Monoclinic V3PtN from first principles

The starting structure is a calculated one from the Alexandria database (agm003109370).

Method
Structure relaxed by r2SCAN in our DFT code. Also run on that structure: the hybrid HSE06 (our DFT code). Relaxed separately: PBEsol (our DFT code) and the machine-learned potential PET-OMat-S.

Computing times, on virtual CPUs of a shared AMD EPYC server
Method | k-points | One run
r2SCAN (our DFT code) | 12×12×12 | 92 s on 4 CPUs
r2SCAN (VASP) | 12×12×12 | not given
PBEsol (our DFT code) | 12×12×12 | 2.1 min on 2 CPUs
r2SCAN+SOC (our DFT code) | 12×12×12 | 2.9 min on 8 CPUs
HSE06 (our DFT code) | 11×11×11 | 2.6 min on 16 CPUs
HSE03 (our DFT code) | 11×11×11 | 2 min on 16 CPUs
PET-OMat-S | n/a | under 1 s on 1 CPU
PBEsol+DMFT (w2dynamics) | 14×14×14 | not given
One run is the wall time to compute the 10-atom cell from scratch, at fixed geometry with those k-points, plus any analysis of its bands, orbitals and charges, which differs between methods. DMFT's k-points and times are for primitive cells, which can have fewer atoms, and one run covers its bands and all the iterations of its loop.

HSE06 tends to make a metal's bands too wide and its moments too large, so a GGA is often nearer to measurement. The density of states is a broadened average over interpolated bands, and can be 20% or more from the value at the Fermi level itself.

Structure
The crystal is monoclinic (C2/m). Its primitive cell in fractional coordinates:
a, b, c = 2.78, 5.267, 8.535 Å; α, β, γ = 84.84°, 99.37°, 105.3°
N 0.7446 0.3596 0.1297
N 0.2554 0.6404 0.8703
V 0.8859 0.9121 0.8597
V 0.1141 0.0879 0.1403
V 0.8725 0.3815 0.3636
V 0.1275 0.6185 0.6364
V 0.6276 0.3641 0.8911
V 0.3724 0.6359 0.1089
Pt 0.6155 0.8362 0.3947
Pt 0.3845 0.1638 0.6053

Stability
At 0 K, PBEsol finds no imaginary vibration at the zone centre.

Properties
Property | r2SCAN | HSE06 | PBEsol | PET-OMat-S
Formation energy (eV/atom) | −0.836 | n/a | −0.843 | −0.770
Volume per atom (Å³) | 11.88 | n/a | 11.68 | 12.12
Bulk modulus (GPa) | n/a | n/a | 258 | 226
Density of states at E_F (states/eV per atom) | 0.80 | 0.54 | 0.83 | n/a
Shear modulus (GPa) | n/a | n/a | 117 | 98
Debye temperature from elasticity (K) | n/a | n/a | 494 | 457
Highest phonon at Γ (cm⁻¹) | n/a | n/a | 679 | 640

It has no band gap in r2SCAN, and the states at the Fermi level are mainly V d. It has none in HSE06 or HSE03 either. Dynamical mean-field theory (PBEsol+DMFT in w2dynamics; U = 5.8 eV and J = 0.64 eV on V d; a static U of 6 eV on N p) describes the paramagnet at 600 K. Such results depend on U and J, and some true Mott insulators stay metals. The paramagnet is a Fermi liquid. It has a mass enhancement of 1.3 and no large unscreened d moment.